Monoclinic Pt3Cd3SnSb from first principles

The starting structure is that of Ag3Sn (Pmmn), with Ag replaced by equal parts of Pt and Cd and half of the Sn replaced by Sb in one ordered arrangement.

VASP relaxed the cell in PBE, with PBE PAW potentials (Cd, Sn_d, Sb, Pt), a 450 eV cutoff, Gaussian smearing of 0.1 eV. A copy was also relaxed with the machine-learned potential PET-OMat-S.

Computing times, on virtual CPUs of a shared server
Method | k-points | One run
PBE (VASP) | 5×9×5 | 2.8 min on 1 CPU
PET-OMat-S | n/a | under 1 s on 1 CPU
One run is the wall time to compute the 8-atom cell from scratch, at fixed geometry with those k-points, plus any analysis of its bands, orbitals and charges, which differs between methods.

A machine-learned potential finds that this structure, once disturbed, distorts and gains at least 9 meV per atom. The density of states is a broadened average over interpolated bands, and can be 20% or more from the value at the Fermi level itself.

The crystal is monoclinic (Pm). Its primitive cell in JSON:
{"lattice_angstrom": [[0.0, 0.3124, 6.674], [3.7887, 0.0, 0.0], [0.0, 6.7617, 0.0195]], "species": ["Cd", "Cd", "Cd", "Sn", "Sb", "Pt", "Pt", "Pt"], "fractional": [[0.5409, 0.0, 0.5898], [0.1996, 0.0, 0.8867], [0.9425, 0.5, 0.6485], [0.3013, 0.5, 0.2684], [0.7692, 0.0, 0.0414], [0.518, 0.5, 0.9057], [0.0332, 0.0, 0.3347], [0.6953, 0.5, 0.3248]]}

At 0 K, PET-OMat-S finds a vibration that is very soft or unstable.

Property | Method and value
Formation energy (eV/atom) | PBE gives −0.276, PET-OMat-S gives −0.271
Volume per atom (Å³) | PBE gives 21.37, PET-OMat-S gives 21.23
Bulk modulus (GPa) | PET-OMat-S gives 71
Density of states at E_F (states/eV per atom) | PBE gives 0.28

It has no band gap in PBE.